Relaxed structures: Mo2S3Se

One point defect at a time was put into Mo2S3Se: S vacancy (site 2 of 3); Mo vacancy (next to 6 S); S interstitial. The perfect cell has 24 atoms. Its lattice was held, and the atoms relaxed.

A neutral S vacancy (site 2 of 3) in Mo2S3Se (P3m1), 24-atom cell, relaxed in PBE+D3(BJ) (VASP):
{"group": "P3m1", "cell": {"a": 6.358, "c": 12.231}, "sites": [["Mo", "1a", 0, 0, 0.7479], ["Mo", "1b", "1/3", "2/3", 0.2571], ["Mo", "3d", 0.0045, 0.5022, 0.7483], ["Mo", "3d", 0.3334, 0.1667, 0.2566], ["S", "1a", 0, 0, 0.3826], ["S", "1b", "1/3", "2/3", 0.6229], ["S", "3d", 0.3309, 0.1654, 0.8747], ["S", "3d", 0.3397, 0.1698, 0.6216], ["S", "3d", 0.5001, 0.0002, 0.3828], ["Se", "1a", 0, 0, 0.1158], ["Se", "3d", 0.0008, 0.5004, 0.1157]]}

A neutral S interstitial in Mo2S3Se (P3m1), 24-atom cell, relaxed in PBE+D3(BJ) (VASP):
25
Lattice="0 3.1792 -5.5065 0 3.1792 5.5065 12.2308 0 0" pbc="T T T"
S 4.968 3.175 -5.479
Mo 8.926 3.205 -5.455
Mo 3.392 3.172 -3.675
S 10.537 3.227 -3.643
S 7.413 3.254 -3.628
S 4.968 1.611 -2.771
Mo 8.926 1.647 -2.757
S 4.959 4.739 -2.77
Mo 3.483 1.566 -0.931
S 7.4 1.632 -0.893
S 10.326 1.605 -0.909
Mo 3.47 4.796 -0.939
S 7.403 4.826 -0.908
S 10.497 4.83 -0.864
Se 0.082 2.548 -0.364
S 2.112 3.21 0.018
S 4.994 3.187 0.004
Mo 8.908 3.254 0.043
Mo 3.47 3.175 1.869
S 7.403 3.216 1.88
S 10.497 3.256 1.862
Se 1.677 1.598 2.758
Mo 8.982 1.649 2.787
Se 1.701 4.744 2.767
Se 1.701 3.179 5.479
